Relaxed structures: HfZrO4

Biaxial strain was applied to HfZrO4 in the (001) plane. Positive strain is tensile. Indices refer to the conventional cell of the ordered crystal (Cmmm). On the tetragonal axes of the simpler crystal in which Zr and Hf aren't told apart, (001) is of the type {001}. The atoms and the rest of the lattice relaxed, so that the only stress is the imposed one.

HfZrO4 (Cmmm), +0.5% biaxial strain in the (001) plane, relaxed in PBE (VASP):
{"group": "Cmmm", "cell": {"a": 6.931, "b": 6.946, "c": 3.235}, "sites": [["Hf", "2a", 0, 0, 0], ["O", "4g", 0.1961, 0.5, 0], ["O", "4j", 0, 0.193, 0.5], ["Zr", "2c", 0, 0.5, 0.5]]}

HfZrO4 (Cmmm), +1% biaxial strain in the (001) plane, relaxed in PBE (VASP):
{"group": "Cmmm", "cell": {"a": 6.965, "b": 6.98, "c": 3.225}, "sites": [["Hf", "2a", 0, 0, 0], ["O", "4g", 0.1961, 0.5, 0], ["O", "4j", 0, 0.193, 0.5], ["Zr", "2c", 0, 0.5, 0.5]]}

HfZrO4 (Cmmm), +1.5% biaxial strain in the (001) plane, relaxed in PBE (VASP):
{"group": "Cmmm", "cell": {"a": 6.999, "b": 7.015, "c": 3.216}, "sites": [["Hf", "2a", 0, 0, 0], ["O", "4g", 0.1962, 0.5, 0], ["O", "4j", 0, 0.193, 0.5], ["Zr", "2c", 0, 0.5, 0.5]]}

HfZrO4 (Cmmm), +1.5% biaxial strain in the (001) plane, other dimensions held, relaxed in PBE (VASP):
{"group": "Cmmm", "cell": {"a": 6.999, "b": 7.015, "c": 3.245}, "sites": [["Hf", "2a", 0, 0, 0], ["O", "4g", 0.1957, 0.5, 0], ["O", "4j", 0, 0.1925, 0.5], ["Zr", "2c", 0, 0.5, 0.5]]}
